Relaxed structures: Zn7S5SeTe

One point defect at a time was put into Zn7S5SeTe: S vacancy (site 5 of 5); Zn vacancy (site 1 of 7); Zn vacancy (site 2 of 7). The perfect cell has 42 atoms. Its lattice was held, and the atoms relaxed.

A neutral S vacancy (site 5 of 5) in Zn7S5SeTe (R3m), 42-atom cell, relaxed in r2SCAN:
41
Lattice="-5.8661 -3.3868 0 5.8661 -3.3868 0 1.9554 1.1289 22.4385" pbc="T T T"
S 2.083 -3.38 2.031
S -1.885 -3.28 2.031
S 0.09 0.052 2.181
Zn 0.11 -2.259 2.8
Zn 3.964 -2.162 2.8
Zn -3.783 -2.184 2.933
Te 0.045 -2.242 5.473
Te 3.947 -2.227 5.473
Te -3.874 -2.237 5.559
Zn 0.012 -4.482 6.692
Zn -1.898 -1.096 6.675
Zn 1.99 -1.135 6.692
S -0.003 -4.511 9.018
S -1.946 -1.123 9.008
S 1.958 -1.134 9.018
Zn -3.91 -2.257 9.767
Zn -0.003 -2.256 9.788
Zn 3.911 -2.261 9.788
S -3.946 -2.278 12.125
S -0.035 -2.273 12.144
S 3.88 -2.28 12.144
Zn -0.031 -4.534 12.905
Zn -2.003 -1.157 12.911
Zn 1.924 -1.146 12.905
S -0.059 -4.537 15.261
S -2.053 -1.185 15.268
S 1.907 -1.17 15.261
Zn -0.069 -2.26 16
Zn 3.875 -2.316 16
Zn -4.021 -2.322 16.07
Se 3.873 -2.364 18.466
Se -0.111 -2.237 18.466
Se -4.159 -2.401 18.557
Zn 1.847 -3.467 19.207
Zn -2.079 -3.44 19.207
Zn -0.251 -0.145 19.881
S -1.878 -3.434 21.55
S 1.953 -3.297 21.55
Zn 4.166 -2.489 22.06
Zn -0.073 -1.921 22.06
Zn -3.466 -2.001 22.381

A neutral S vacancy (site 5 of 5) in Zn7S5SeTe (R3m), 42-atom cell, relaxed in PBEsol:
41
Lattice="-5.8258 -3.3636 0 5.8258 -3.3636 0 1.9419 1.1212 22.3043" pbc="T T T"
S 2.071 -3.356 2.01
S -1.871 -3.255 2.01
S 0.091 0.053 2.173
Zn 0.113 -2.245 2.775
Zn 3.939 -2.143 2.775
Zn -3.757 -2.169 2.908
Te 0.044 -2.228 5.428
Te 3.918 -2.211 5.428
Te -3.849 -2.222 5.519
Zn -1.884 -1.088 6.636
Zn 0.01 -4.452 6.655
Zn 1.975 -1.129 6.655
S -0.004 -4.48 8.967
S -1.932 -1.115 8.954
S 1.944 -1.127 8.967
Zn -3.882 -2.241 9.707
Zn -0.003 -2.24 9.731
Zn 3.884 -2.246 9.731
S -3.92 -2.263 12.053
S -0.035 -2.257 12.074
S 3.854 -2.265 12.074
Zn -0.03 -4.503 12.829
Zn -1.99 -1.149 12.836
Zn 1.912 -1.138 12.829
S -0.059 -4.504 15.174
S -2.042 -1.179 15.181
S 1.896 -1.162 15.174
Zn 3.85 -2.301 15.906
Zn -0.068 -2.242 15.906
Zn -3.996 -2.307 15.977
Se 3.854 -2.354 18.36
Se -0.112 -2.213 18.36
Se -4.146 -2.394 18.452
Zn -2.068 -3.417 19.095
Zn 1.832 -3.446 19.095
Zn -0.251 -0.145 19.783
S -1.858 -3.417 21.42
S 1.938 -3.264 21.42
Zn 4.144 -2.479 21.922
Zn -0.075 -1.899 21.922
Zn -3.442 -1.987 22.243

A neutral Zn vacancy (site 1 of 7) in Zn7S5SeTe (R3m), 42-atom cell, relaxed in r2SCAN:
41
Lattice="-5.8661 -3.3868 0 5.8661 -3.3868 0 1.9554 1.1289 22.4385" pbc="T T T"
S -1.955 -3.387 2.181
S 1.955 -3.387 2.181
S 0 0 2.152
Zn -3.956 -2.284 2.674
Zn 3.956 -2.284 2.673
Zn 0 -2.206 2.673
Te -3.908 -2.256 5.542
Te 0 -2.262 5.541
Te 3.907 -2.256 5.541
Zn -0.001 -4.518 6.798
Zn -1.954 -1.128 6.798
Zn 1.953 -1.129 6.798
S 0 -4.516 9.088
S -1.954 -1.128 9.088
S 1.955 -1.129 9.088
Zn -3.91 -2.258 9.834
Zn 0 -2.258 9.837
Zn 3.911 -2.258 9.837
S -3.911 -2.258 12.148
S 0 -2.258 12.152
S 3.911 -2.258 12.152
Zn 0.002 -4.517 12.904
Zn -1.957 -1.13 12.904
Zn 1.955 -1.127 12.904
S 0.003 -4.518 15.218
S -1.959 -1.131 15.218
S 1.955 -1.125 15.218
Zn -3.911 -2.258 15.981
Zn 0 -2.258 15.952
Zn 3.911 -2.258 15.952
Se -3.911 -2.258 18.408
Se 0 -2.258 18.374
Se 3.911 -2.258 18.374
Zn -1.946 -3.392 19.347
Zn 1.955 -3.376 19.347
Zn -0.01 -0.006 19.347
S -1.92 -3.407 21.599
S 1.956 -3.347 21.599
S -0.034 -0.02 21.599
Zn 0 -2.258 22.18
Zn 3.911 -2.258 22.18

A neutral Zn vacancy (site 1 of 7) in Zn7S5SeTe (R3m), 42-atom cell, relaxed in PBEsol:
41
Lattice="-5.8258 -3.3636 0 5.8258 -3.3636 0 1.9419 1.1212 22.3043" pbc="T T T"
S 0 0 2.094
S -1.942 -3.363 2.167
S 1.942 -3.363 2.167
Zn -3.931 -2.27 2.666
Zn 3.932 -2.269 2.666
Zn 0 -2.188 2.666
Te -3.883 -2.242 5.484
Te 0 -2.244 5.484
Te 3.882 -2.242 5.484
Zn 0 -4.485 6.752
Zn -1.942 -1.121 6.752
Zn 1.941 -1.121 6.752
S 0 -4.485 9.029
S -1.941 -1.121 9.029
S 1.942 -1.121 9.029
Zn -3.884 -2.242 9.771
Zn 0 -2.243 9.773
Zn 3.884 -2.242 9.773
S -3.884 -2.243 12.075
S 0 -2.243 12.078
S 3.883 -2.243 12.078
Zn 0.001 -4.486 12.825
Zn -1.944 -1.122 12.825
Zn 1.942 -1.12 12.825
S 0.003 -4.486 15.13
S -1.945 -1.123 15.13
S 1.942 -1.118 15.13
Zn -3.884 -2.242 15.885
Zn 0 -2.242 15.86
Zn 3.884 -2.242 15.86
Se -3.884 -2.242 18.301
Se 0 -2.242 18.274
Se 3.884 -2.242 18.274
Zn -1.933 -3.369 19.248
Zn 1.942 -3.353 19.248
Zn -0.009 -0.005 19.248
S -1.932 -3.369 21.491
S 1.943 -3.352 21.491
S -0.009 -0.005 21.491
Zn 0.001 -2.242 22.046
Zn 3.884 -2.242 22.046

A neutral Zn vacancy (site 2 of 7) in Zn7S5SeTe (R3m), 42-atom cell, relaxed in r2SCAN:
41
Lattice="-5.8661 -3.3868 0 5.8661 -3.3868 0 1.9554 1.1289 22.4385" pbc="T T T"
S -1.952 -3.385 2.231
S 1.952 -3.385 2.231
S 0 -0.004 2.231
Zn -3.911 -2.258 2.6
Zn 3.911 -2.258 2.6
Te 0 -2.258 5.325
Te -3.911 -2.258 5.533
Te 3.911 -2.258 5.533
Zn 0 -4.422 6.775
Zn -1.874 -1.176 6.775
Zn 1.873 -1.176 6.775
S 0 -4.505 9.07
S -1.946 -1.134 9.07
S 1.946 -1.134 9.07
Zn -3.911 -2.258 9.806
Zn 0 -2.258 9.837
Zn 3.911 -2.258 9.806
S -3.911 -2.258 12.131
S 3.911 -2.258 12.131
S 0 -2.258 12.152
Zn 0 -4.52 12.889
Zn 3.907 -4.514 12.889
Zn 1.959 -1.127 12.89
S 0 -4.517 15.21
S 3.909 -4.515 15.21
S 1.957 -1.128 15.211
Zn 0 -2.258 15.948
Zn -3.911 -2.258 15.952
Zn 3.911 -2.258 15.952
Se 1.955 -5.644 18.381
Se -0.001 -2.258 18.379
Se 3.912 -2.258 18.381
Zn -1.956 -3.387 19.293
Zn 1.955 -3.385 19.293
Zn 0.001 -0.001 19.293
S -1.953 -3.386 21.593
S 1.955 -3.389 21.593
S 5.864 -3.386 21.593
Zn 0.015 -2.249 22.375
Zn 3.896 -2.249 22.374
Zn 1.955 1.112 22.374

A neutral Zn vacancy (site 2 of 7) in Zn7S5SeTe (R3m), 42-atom cell, relaxed in PBEsol:
41
Lattice="-5.8258 -3.3636 0 5.8258 -3.3636 0 1.9419 1.1212 22.3043" pbc="T T T"
S -1.917 -3.349 2.254
S 1.917 -3.349 2.253
S 0 -0.029 2.253
Zn -3.884 -2.242 2.624
Zn 3.884 -2.242 2.624
Te 0 -2.243 5.192
Te -3.884 -2.243 5.477
Te 3.884 -2.243 5.477
Zn 0 -4.36 6.707
Zn -1.835 -1.184 6.707
Zn 1.834 -1.184 6.707
S 0 -4.47 8.994
S -1.929 -1.129 8.994
S 1.929 -1.129 8.994
Zn -3.884 -2.242 9.722
Zn 3.884 -2.242 9.722
Zn 0 -2.242 9.769
S -3.884 -2.243 12.042
S 3.884 -2.242 12.042
S 0 -2.242 12.074
Zn 0 -4.491 12.802
Zn 3.878 -4.482 12.802
Zn 1.947 -1.118 12.802
S 0 -4.487 15.116
S 3.882 -4.484 15.116
S 1.944 -1.12 15.116
Zn -3.884 -2.242 15.856
Zn 0 -2.243 15.85
Zn 3.884 -2.243 15.856
Se -3.884 -2.242 18.279
Se 0 -2.242 18.275
Se 3.885 -2.242 18.279
Zn -1.941 -3.363 19.198
Zn 1.942 -3.362 19.198
Zn 0.001 -0.001 19.198
S -1.938 -3.361 21.489
S 1.942 -3.366 21.489
S 5.823 -3.362 21.489
Zn 0.013 -2.235 22.27
Zn 3.871 -2.235 22.269
Zn 1.942 1.107 22.269
